Relaxed structures: Ce3TaO6Cl3

Biaxial strain was applied to Ce3TaO6Cl3 in the (0001) plane. Positive strain is tensile. The atoms and the rest of the lattice relaxed, so that the only stress is the imposed one.

Ce3TaO6Cl3 (P63/m), spin-polarized, relaxed in PBEsol (VASP):
{"group": "P6_3/m", "cell": {"a": 9.162, "c": 5.337}, "sites": [["Ce", "6h", 0.0921, 0.4095, 0.75], ["Cl", "6h", 0.0525, 0.2397, 0.25], ["O", "12i", 0.1546, 0.6366, 0.0097], ["Ta", "2c", "1/3", "2/3", 0.25]]}

Ce3TaO6Cl3 (P63/m), +0.8% biaxial strain in the (0001) plane, spin-polarized, relaxed in PBEsol (VASP):
{"group": "P6_3/m", "cell": {"a": 9.235, "c": 5.317}, "sites": [["Ce", "6h", 0.0916, 0.4103, 0.75], ["Cl", "6h", 0.0526, 0.2412, 0.25], ["O", "12i", 0.1551, 0.6358, 0.0096], ["Ta", "2c", "1/3", "2/3", 0.25]]}

Ce3TaO6Cl3 (P63/m), +1.6% biaxial strain in the (0001) plane, spin-polarized, relaxed in PBEsol (VASP):
{"group": "P6_3/m", "cell": {"a": 9.308, "c": 5.3}, "sites": [["Ce", "6h", 0.091, 0.4112, 0.75], ["Cl", "6h", 0.0527, 0.2429, 0.25], ["O", "12i", 0.1555, 0.635, 0.0096], ["Ta", "2c", "1/3", "2/3", 0.25]]}

Ce3TaO6Cl3 (P63/m), +2.4% biaxial strain in the (0001) plane, spin-polarized, relaxed in PBEsol (VASP):
{"group": "P6_3/m", "cell": {"a": 9.381, "c": 5.284}, "sites": [["Ce", "6h", 0.0902, 0.4121, 0.75], ["Cl", "6h", 0.0529, 0.2447, 0.25], ["O", "12i", 0.1559, 0.634, 0.0097], ["Ta", "2c", "1/3", "2/3", 0.25]]}

Ce3TaO6Cl3 (P63/m), +2.4% biaxial strain in the (0001) plane, other dimensions held, spin-polarized, relaxed in PBEsol (VASP):
{"group": "P6_3/m", "cell": {"a": 9.381, "c": 5.337}, "sites": [["Ce", "6h", 0.0893, 0.4126, 0.75], ["Cl", "6h", 0.0527, 0.2457, 0.25], ["O", "12i", 0.1558, 0.6333, 0.0109], ["Ta", "2c", "1/3", "2/3", 0.25]]}
